Relaxed structures from a DFT study of Te on Si's site in Si (Fd-3m)

They can include metastable forms and reference structures, such as a clean host or a free molecule. Learned potentials proposed many of the starting structures, and made any amorphous part.

A periodic cell (Si127Te, charge +1, atomic moments summing to 0.2 μB), relaxed in r2SCAN:
128
Lattice="10.8887 -10.8887 0 10.8887 0 10.8887 0 -10.8887 10.8887" pbc="T T T"
Si 7.473 -6.111 2.053
Si 4.778 -3.416 2.052
Si 10.041 -8.681 2.22
Si 2.203 -0.842 2.208
Si 11.546 -12.972 3.442
Si 8.802 -10.231 3.445
Si 6.117 -7.49 3.402
Si 3.4 -4.772 3.401
Si 10.212 -11.566 4.776
Si 12.926 -8.851 4.778
Si 7.467 -8.838 4.784
Si 4.764 -6.125 4.768
Si 10.199 -6.107 4.782
Si 2.052 -3.421 4.784
Si 7.486 -3.404 4.768
Si 4.781 -0.69 4.782
Si 11.56 -15.657 6.13
Si 8.844 -12.932 6.124
Si 14.291 -12.93 6.133
Si 6.12 -10.216 6.129
Si 11.568 -10.208 6.136
Si 3.399 -7.491 6.12
Si 8.847 -7.486 6.132
Si 6.125 -4.765 6.128
Si 10.21 -14.286 7.487
Si 7.491 -11.567 7.486
Si 12.931 -11.57 7.491
Si 4.777 -8.837 7.475
Si 10.207 -8.846 7.491
Si 15.647 -8.849 7.487
Si 2.054 -6.113 7.476
Si 7.485 -6.125 7.49
Si 12.928 -6.13 7.487
Si 4.765 -3.404 7.489
Si 10.198 -3.417 7.474
Si 7.473 -0.692 7.475
Si 11.545 -18.339 8.812
Si 8.844 -15.648 8.84
Si 6.131 -12.933 8.839
Si 11.568 -12.927 8.849
Si 3.44 -10.235 8.809
Si 8.85 -10.209 8.849
Si 14.288 -10.206 8.849
Si 11.57 -7.489 8.849
Si 14.29 -15.647 8.852
Si 17.008 -12.929 8.852
Si 6.13 -7.488 8.851
Si 8.848 -4.769 8.851
Si 2.207 -8.69 10.047
Si 10.051 -0.846 10.048
Si 10.208 -16.996 10.21
Si 7.49 -14.288 10.208
Si 12.932 -14.284 10.208
Si 4.783 -11.569 10.209
Si 10.211 -11.567 10.21
Si 15.646 -11.57 10.208
Si 12.927 -8.85 10.211
Si 7.494 -8.846 10.207
Si 18.357 -8.848 10.21
Si 4.778 -6.111 10.2
Si 10.208 -6.131 10.207
Si 15.649 -6.129 10.208
Si 7.47 -3.419 10.2
Si 12.93 -3.422 10.209
Si 8.813 -18.34 11.549
Si 3.437 -12.964 11.546
Te 11.567 -21.089 11.562
Si 14.328 -18.338 11.594
Si 6.126 -15.652 11.561
Si 17.012 -15.654 11.578
Si 11.573 -15.643 11.569
Si 19.697 -12.969 11.592
Si 8.85 -12.928 11.568
Si 14.291 -12.929 11.572
Si 6.135 -10.204 11.568
Si 11.569 -10.209 11.573
Si 17.004 -10.212 11.57
Si 8.849 -7.486 11.572
Si 14.289 -7.489 11.568
Si 11.565 -4.774 11.569
Si 12.933 -16.996 12.932
Si 10.212 -14.285 12.929
Si 15.651 -14.289 12.93
Si 7.492 -11.566 12.929
Si 12.931 -11.569 12.931
Si 18.359 -11.572 12.932
Si 4.781 -8.845 12.931
Si 10.209 -8.847 12.93
Si 15.648 -8.85 12.93
Si 7.488 -6.127 12.929
Si 12.928 -6.13 12.929
Si 10.206 -3.418 12.931
Si 14.332 -21.072 14.329
Si 17.02 -18.369 14.296
Si 11.593 -18.331 14.331
Si 19.731 -15.658 14.296
Si 8.851 -15.643 14.29
Si 14.297 -15.645 14.296
Si 6.134 -12.927 14.289
Si 11.572 -12.928 14.291
Si 17.007 -12.934 14.296
Si 8.85 -10.205 14.29
Si 14.291 -10.21 14.291
Si 11.568 -7.487 14.291
Si 18.376 -14.289 15.65
Si 10.21 -11.568 15.647
Si 12.93 -8.849 15.647
Si 15.652 -17.013 15.651
Si 12.93 -14.289 15.651
Si 15.651 -11.569 15.652
Si 7.489 -8.847 15.651
Si 10.209 -6.127 15.651
Si 17.018 -21.088 17.016
Si 14.294 -18.371 17.014
Si 19.731 -18.369 17.01
Si 17.014 -15.651 17.007
Si 11.577 -15.649 17.016
Si 8.852 -12.927 17.008
Si 14.297 -12.935 17.009
Si 11.57 -10.208 17.006
Si 18.372 -17.01 18.372
Si 15.655 -14.293 18.372
Si 12.932 -11.571 18.358
Si 10.207 -8.847 18.36
Si 19.7 -21.074 19.701
Si 17.01 -18.37 19.728
Si 14.295 -15.657 19.727
Si 11.595 -12.968 19.698

A periodic cell (Si53Te, charge +2), relaxed in HSE06:
54
Lattice="8.1665 -8.1665 0 8.1665 0 8.1665 0 -8.1665 8.1665" pbc="T T T"
Si 4.766 -3.4 2.037
Si 7.362 -6.006 2.173
Si 2.164 -0.801 2.174
Si 8.803 -10.23 3.427
Si 6.101 -7.532 3.428
Si 3.4 -4.766 3.385
Si 4.774 -6.105 4.74
Si 2.061 -3.392 4.74
Si 7.473 -3.406 4.741
Si 4.76 -0.693 4.742
Si 7.484 -8.849 4.788
Si 10.209 -6.124 4.785
Si 8.827 -12.893 6.088
Si 6.12 -10.216 6.141
Si 11.563 -10.197 6.12
Si 3.441 -7.508 6.089
Si 8.847 -7.486 6.135
Si 6.136 -4.77 6.12
Si 2.207 -5.961 7.334
Si 7.326 -0.837 7.343
Si 4.768 -3.399 7.448
Si 7.499 -11.558 7.492
Si 4.779 -8.835 7.49
Si 10.208 -8.845 7.478
Si 7.488 -6.124 7.479
Si 12.916 -6.134 7.491
Si 10.198 -3.413 7.492
Te 8.853 -15.647 8.808
Si 6.102 -12.909 8.823
Si 3.426 -10.228 8.823
Si 8.851 -10.195 8.847
Si 6.139 -7.481 8.847
Si 11.557 -7.49 8.848
Si 8.844 -4.774 8.848
Si 11.61 -12.891 8.889
Si 14.254 -10.244 8.894
Si 10.208 -11.545 10.201
Si 7.491 -8.842 10.197
Si 12.901 -8.849 10.205
Si 4.791 -6.123 10.202
Si 10.207 -6.125 10.197
Si 7.485 -3.428 10.204
Si 11.594 -15.609 11.593
Si 8.888 -12.908 11.593
Si 14.288 -12.928 11.592
Si 6.13 -10.202 11.553
Si 11.568 -10.213 11.592
Si 8.849 -7.484 11.556
Si 12.929 -11.569 12.943
Si 10.198 -8.835 12.915
Si 7.498 -6.134 12.914
Si 14.257 -15.628 14.259
Si 11.571 -12.926 14.307
Si 8.869 -10.241 14.259

A periodic cell (Si53Te, charge +1, net moment 1 μB), relaxed in HSE06:
54
Lattice="8.1665 -8.1665 0 8.1665 0 8.1665 0 -8.1665 8.1665" pbc="T T T"
Si 4.766 -3.393 2.034
Si 7.311 -5.939 2.165
Si 2.221 -0.847 2.164
Si 8.825 -10.221 3.422
Si 6.104 -7.503 3.422
Si 3.406 -4.754 3.396
Si 4.77 -6.106 4.75
Si 2.053 -3.39 4.749
Si 7.489 -8.838 4.761
Si 10.206 -6.119 4.761
Si 7.477 -3.396 4.75
Si 4.761 -0.681 4.751
Si 8.827 -12.894 6.1
Si 6.127 -10.199 6.129
Si 11.564 -10.193 6.125
Si 3.432 -7.5 6.101
Si 8.847 -7.478 6.127
Si 6.133 -4.761 6.126
Si 7.343 -0.814 7.345
Si 2.179 -5.98 7.351
Si 7.489 -11.551 7.483
Si 4.777 -8.837 7.483
Si 10.207 -8.838 7.479
Si 7.489 -6.117 7.48
Si 12.92 -6.118 7.485
Si 4.765 -3.394 7.463
Si 10.208 -3.404 7.484
Si 6.09 -12.886 8.823
Si 3.44 -10.234 8.823
Si 8.846 -10.192 8.846
Si 6.134 -7.479 8.846
Si 11.562 -7.478 8.847
Si 8.849 -4.762 8.846
Te 8.843 -15.651 8.858
Si 11.597 -12.896 8.888
Si 14.264 -10.228 8.889
Si 10.203 -11.545 10.204
Si 7.485 -8.84 10.2
Si 12.913 -8.836 10.205
Si 4.783 -6.121 10.204
Si 10.213 -6.113 10.2
Si 7.491 -3.411 10.206
Si 11.594 -15.623 11.589
Si 8.866 -12.899 11.591
Si 14.29 -12.921 11.584
Si 6.124 -10.2 11.562
Si 11.569 -10.203 11.584
Si 8.849 -7.478 11.556
Si 12.93 -11.562 12.938
Si 10.203 -8.832 12.915
Si 7.494 -6.124 12.914
Si 14.264 -15.623 14.267
Si 11.567 -12.926 14.295
Si 8.867 -10.227 14.268

A periodic cell (Si53Te), relaxed in HSE06:
54
Lattice="8.1665 -8.1665 0 8.1665 0 8.1665 0 -8.1665 8.1665" pbc="T T T"
Si 4.757 -3.409 2.044
Si 7.277 -5.921 2.178
Si 2.24 -0.884 2.171
Si 8.828 -10.234 3.431
Si 6.098 -7.508 3.43
Si 3.402 -4.766 3.417
Si 7.482 -8.853 4.752
Si 4.761 -6.127 4.767
Si 10.197 -6.132 4.755
Si 2.041 -3.407 4.767
Si 7.471 -3.416 4.766
Si 4.748 -0.695 4.766
Si 8.817 -12.917 6.12
Si 6.123 -10.209 6.135
Si 11.553 -10.21 6.144
Si 3.417 -7.516 6.12
Si 8.839 -7.494 6.129
Si 6.123 -4.779 6.143
Si 7.328 -0.841 7.328
Si 2.149 -6.016 7.372
Si 7.474 -11.567 7.487
Si 4.767 -8.858 7.487
Si 10.198 -8.85 7.493
Si 7.483 -6.132 7.492
Si 12.916 -6.124 7.489
Si 4.75 -3.416 7.483
Si 10.208 -3.415 7.488
Si 6.079 -12.896 8.835
Si 3.437 -10.251 8.835
Te 8.81 -15.688 8.893
Si 11.575 -12.923 8.898
Si 8.834 -10.212 8.857
Si 14.258 -10.24 8.895
Si 6.121 -7.497 8.857
Si 11.56 -7.487 8.857
Si 8.846 -4.772 8.857
Si 10.194 -11.567 10.218
Si 7.472 -8.86 10.211
Si 12.914 -8.851 10.216
Si 4.767 -6.136 10.218
Si 10.209 -6.124 10.212
Si 7.484 -3.417 10.216
Si 11.583 -15.65 11.599
Si 8.847 -12.915 11.601
Si 14.285 -12.938 11.591
Si 6.112 -10.219 11.582
Si 11.56 -10.215 11.591
Si 8.84 -7.493 11.568
Si 12.923 -11.576 12.946
Si 10.197 -8.851 12.924
Si 7.481 -6.135 12.925
Si 14.255 -15.641 14.278
Si 11.556 -12.943 14.303
Si 8.858 -10.243 14.278

A periodic cell (Si53Te, charge +2), relaxed in DD-RSH-CAM:
54
Lattice="8.1665 -8.1665 0 8.1665 0 8.1665 0 -8.1665 8.1665" pbc="T T T"
Si 4.767 -3.4 2.038
Si 7.36 -6.008 2.183
Si 2.165 -0.803 2.184
Si 8.797 -10.233 3.43
Si 6.097 -7.539 3.431
Si 3.401 -4.765 3.383
Si 4.775 -6.102 4.739
Si 2.063 -3.391 4.738
Si 7.47 -3.408 4.739
Si 4.759 -0.697 4.74
Si 7.483 -8.851 4.793
Si 10.21 -6.122 4.79
Si 8.825 -12.89 6.086
Si 6.117 -10.217 6.142
Si 11.562 -10.196 6.12
Si 3.445 -7.511 6.085
Si 8.847 -7.486 6.135
Si 6.137 -4.77 6.12
Si 2.225 -5.945 7.324
Si 7.311 -0.852 7.334
Si 4.767 -3.398 7.444
Si 7.497 -11.557 7.492
Si 4.779 -8.835 7.493
Si 10.208 -8.845 7.478
Si 7.489 -6.123 7.477
Si 12.917 -6.134 7.493
Si 10.198 -3.411 7.493
Te 8.856 -15.644 8.786
Si 6.105 -12.911 8.826
Si 3.425 -10.226 8.826
Si 8.852 -10.195 8.846
Si 6.14 -7.48 8.846
Si 11.555 -7.489 8.848
Si 8.844 -4.774 8.847
Si 11.617 -12.883 8.897
Si 14.248 -10.249 8.901
Si 10.208 -11.54 10.204
Si 7.49 -8.844 10.195
Si 12.896 -8.85 10.206
Si 4.795 -6.124 10.204
Si 10.207 -6.124 10.197
Si 7.484 -3.434 10.206
Si 11.596 -15.604 11.597
Si 8.892 -12.906 11.594
Si 14.287 -12.929 11.597
Si 6.131 -10.202 11.551
Si 11.569 -10.213 11.597
Si 8.847 -7.485 11.552
Si 12.929 -11.571 12.943
Si 10.195 -8.833 12.913
Si 7.5 -6.136 12.913
Si 14.254 -15.626 14.255
Si 11.573 -12.923 14.309
Si 8.87 -10.243 14.255

A periodic cell (Si53Te, charge +1, net moment 1 μB), relaxed in DD-RSH-CAM:
54
Lattice="8.1665 -8.1665 0 8.1665 0 8.1665 0 -8.1665 8.1665" pbc="T T T"
Si 4.766 -3.393 2.034
Si 7.316 -5.946 2.167
Si 2.214 -0.841 2.166
Si 8.821 -10.222 3.424
Si 6.103 -7.507 3.424
Si 3.406 -4.754 3.396
Si 4.771 -6.105 4.749
Si 2.054 -3.389 4.749
Si 7.489 -8.839 4.764
Si 10.206 -6.119 4.763
Si 7.476 -3.397 4.75
Si 4.761 -0.682 4.75
Si 8.825 -12.893 6.099
Si 6.126 -10.2 6.131
Si 11.564 -10.193 6.126
Si 3.433 -7.501 6.1
Si 8.847 -7.478 6.127
Si 6.133 -4.762 6.127
Si 2.186 -5.973 7.345
Si 7.337 -0.82 7.341
Si 7.489 -11.55 7.483
Si 4.777 -8.837 7.483
Si 10.207 -8.837 7.478
Si 7.489 -6.117 7.479
Si 12.92 -6.118 7.485
Si 4.765 -3.394 7.462
Si 10.208 -3.404 7.484
Te 8.844 -15.65 8.848
Si 6.092 -12.889 8.824
Si 3.438 -10.231 8.824
Si 8.845 -10.192 8.846
Si 6.135 -7.48 8.846
Si 11.561 -7.477 8.847
Si 8.849 -4.763 8.846
Si 11.599 -12.894 8.891
Si 14.262 -10.23 8.893
Si 10.203 -11.543 10.204
Si 7.485 -8.841 10.199
Si 12.911 -8.836 10.205
Si 4.785 -6.121 10.204
Si 10.213 -6.112 10.199
Si 7.491 -3.413 10.205
Si 11.594 -15.62 11.591
Si 8.869 -12.899 11.592
Si 14.29 -12.921 11.586
Si 6.124 -10.2 11.562
Si 11.569 -10.203 11.586
Si 8.849 -7.478 11.555
Si 12.93 -11.562 12.938
Si 10.202 -8.832 12.914
Si 7.495 -6.124 12.912
Si 14.263 -15.621 14.266
Si 11.568 -12.925 14.297
Si 8.869 -10.227 14.267

A periodic cell (Si53Te), relaxed in DD-RSH-CAM:
54
Lattice="8.1665 -8.1665 0 8.1665 0 8.1665 0 -8.1665 8.1665" pbc="T T T"
Si 4.757 -3.409 2.045
Si 7.282 -5.928 2.178
Si 2.234 -0.879 2.173
Si 8.824 -10.236 3.433
Si 6.096 -7.512 3.433
Si 3.402 -4.766 3.419
Si 7.482 -8.854 4.755
Si 4.761 -6.125 4.767
Si 10.198 -6.132 4.758
Si 2.042 -3.406 4.767
Si 7.47 -3.417 4.766
Si 4.747 -0.696 4.766
Si 8.815 -12.916 6.119
Si 6.122 -10.21 6.136
Si 11.553 -10.209 6.146
Si 3.418 -7.518 6.119
Si 8.839 -7.494 6.131
Si 6.123 -4.779 6.145
Si 7.322 -0.846 7.326
Si 2.157 -6.009 7.366
Si 7.475 -11.566 7.487
Si 4.768 -8.858 7.487
Si 10.199 -8.85 7.492
Si 7.483 -6.132 7.492
Si 12.915 -6.125 7.489
Si 4.75 -3.416 7.481
Si 10.208 -3.416 7.488
Si 6.081 -12.897 8.835
Si 3.436 -10.25 8.835
Te 8.812 -15.686 8.884
Si 11.577 -12.921 8.902
Si 8.834 -10.211 8.857
Si 14.256 -10.243 8.899
Si 6.122 -7.497 8.857
Si 11.559 -7.487 8.858
Si 8.846 -4.773 8.857
Si 10.194 -11.565 10.217
Si 7.472 -8.861 10.21
Si 12.911 -8.851 10.215
Si 4.769 -6.136 10.217
Si 10.209 -6.123 10.212
Si 7.484 -3.42 10.215
Si 11.584 -15.646 11.601
Si 8.85 -12.915 11.603
Si 14.285 -12.938 11.593
Si 6.112 -10.218 11.583
Si 11.559 -10.215 11.593
Si 8.84 -7.493 11.566
Si 12.923 -11.576 12.945
Si 10.197 -8.851 12.922
Si 7.482 -6.136 12.922
Si 14.254 -15.639 14.278
Si 11.557 -12.942 14.305
Si 8.86 -10.244 14.277
